Ge6SiC3 (R3m)

The starting structure is that of Ge (Fd-3m), with 3/10 of the Ge replaced by C and 1/10 of the Ge replaced by Si in one ordered arrangement.

VASP relaxed the cell in rev-vdW-DF2, with PBE PAW potentials (C, Si, Ge_d), a 520 eV cutoff, Gaussian smearing of 0.1 eV.

Computing times, on virtual CPUs of a shared server
Method | k-points | One run
rev-vdW-DF2 (VASP) | 11×11×11 | 3.2 min on 16 CPUs
LAK (VASP) | 11×11×11 | 9.9 min on 6 CPUs
One run is the wall time to compute the 10-atom cell from scratch, at fixed geometry with those k-points, plus any analysis of its bands, orbitals and charges, which differs between methods.

A machine-learned potential finds that this structure, once disturbed, distorts and gains at least 40 meV per atom. The density of states is a broadened average over interpolated bands, and can be 20% or more from the value at the Fermi level itself. The formation energy's elemental references include diamond-cubic C.

data_Ge6SiC3
_symmetry_space_group_name_H-M 'R3m'
_symmetry_Int_Tables_number 160
_cell_length_a 3.12
_cell_length_b 3.12
_cell_length_c 57.243
_cell_angle_alpha 90
_cell_angle_beta 90
_cell_angle_gamma 120
loop_
_atom_site_label
_atom_site_fract_x
_atom_site_fract_y
_atom_site_fract_z
C1 0 0 0.9999
C2 0 0 0.1881
C3 0 0 0.8114
Si1 0 0 0.8442
Ge1 0 0 0.6541
Ge2 0 0 0.6085
Ge3 0 0 0.2235
Ge4 0 0 0.4652
Ge5 0 0 0.4204
Ge6 0 0 0.0347

In rev-vdW-DF2 it is unstable against its elements.

Method | Formation energy (eV/atom) | Volume per atom (Å³) | Density of states at E_F (states/eV per atom)
rev-vdW-DF2 | 0.363 | 16.08 | 0.31

It has no band gap in rev-vdW-DF2, and the states at the Fermi level are mainly Ge p. Local-orbital vdW-DF2 in the program SIESTA disagrees on the volume per atom, giving 19.10 Å³.